V2Ni3Pd (Pmm2)

V2Ni3Pd was modelled from V2Pt3Pd (Pmm2) by replacing Pt by Ni.

How was it computed?
Our DFT code relaxed the cell in r2SCAN, with our DFT code's soft PAW datasets, plane waves to 500 eV, Gaussian smearing of 0.1 eV. A copy was also relaxed with the hybrid HSE06 (our DFT code) and PBEsol (our DFT code).

Computing times, on virtual CPUs of a shared AMD EPYC server
Method | k-points | One run
r2SCAN (our DFT code) | 14×10×5 | 1.9 min on 1 CPU
PBEsol (our DFT code) | 14×10×5 | 73 s on 1 CPU
r2SCAN+rVV10 (VASP) | 14×10×5 | not given
OFR2 (VASP) | 14×10×5 | not given
HSE06 (our DFT code) | 11×8×4 | 93 s on 4 CPUs
RPA@r2SCAN (VASP) | n/a | not given
PBEsol+DMFT (w2dynamics) | 14×10×4 | not given
One run is the wall time to compute the 6-atom cell from scratch, at fixed geometry with those k-points, plus any analysis of its bands, orbitals and charges, which differs between methods. The RPA's time for a cell covers about twenty starts of its program, on the primitive cell and several k-meshes, which count as one run. DMFT's k-points and times are for primitive cells, which can have fewer atoms, and one run covers its bands and all the iterations of its loop.

The properties listed below are for a state with no moment on Ni. HSE06 tends to make a metal's bands too wide and its moments too large, so a GGA is often nearer to measurement. The density of states is a broadened average over interpolated bands, and can be 20% or more from the value at the Fermi level itself.

Where are the atoms?
The crystal is orthorhombic (Pmm2). Its primitive cell in JSON:
{"lattice_angstrom": [[2.6048, 0.0, 0.0], [0.0, 3.5123, 0.0], [0.0, 0.0, 7.8171]], "species": ["V", "V", "Pd", "Ni", "Ni", "Ni"], "fractional": [[0.0, 0.0, 0.0085], [0.5, 0.5, 0.4824], [0.0, 0.0, 0.6659], [0.0, 0.0, 0.3249], [0.5, 0.5, 0.1708], [0.5, 0.5, 0.8523]]}

What does the calculation predict?
Formation energy (eV/atom): r2SCAN gives −0.212, HSE06 gives −0.162, PBEsol gives −0.253
Volume per atom (Å³): r2SCAN gives 11.92, HSE06 gives 11.83, PBEsol gives 11.77
Bulk modulus (GPa): PBEsol gives 231
Density of states within 0.4 eV of E_F (states/eV per atom): r2SCAN gives 0.82, HSE06 gives 0.57, PBEsol gives 0.86
Shear modulus (GPa): PBEsol gives 90

It has no band gap in r2SCAN, and the states at the Fermi level are mainly V d and Ni d. It has none in HSE06 either. The machine-learned potential SevenNet-0 disagrees on the shear modulus, giving 53 GPa. Dynamical mean-field theory (PBEsol+DMFT in w2dynamics; U = 8.5 eV and J = 0.93 eV on Ni d; U = 5.1 eV and J = 0.7 eV on Pd d; U = 4.9 eV and J = 0.64 eV on V d) describes the paramagnet at 600 K. Such results depend on U and J. The paramagnet is a Fermi liquid. It has a mass enhancement of 1.4 and no large unscreened d moment.

What is known of its stability?
At 0 K, r2SCAN finds no imaginary vibration at the zone centre, though the machine-learned potential SevenNet-0 finds it unstable, with imaginary vibration in a supercell of 48 atoms (down to 60i cm⁻¹). The RPA's numerical error is about 5 meV per atom in a crystal with a clear gap and 15 in one without, or at times three times that, so it doesn't resolve smaller differences. Its formation energies count from magnetic elements whose own energies can be 0.1 to 0.2 eV per atom off. In RPA@r2SCAN (VASP), at the r2SCAN geometry, this crystal's formation energy from the elements is −0.240 eV/atom.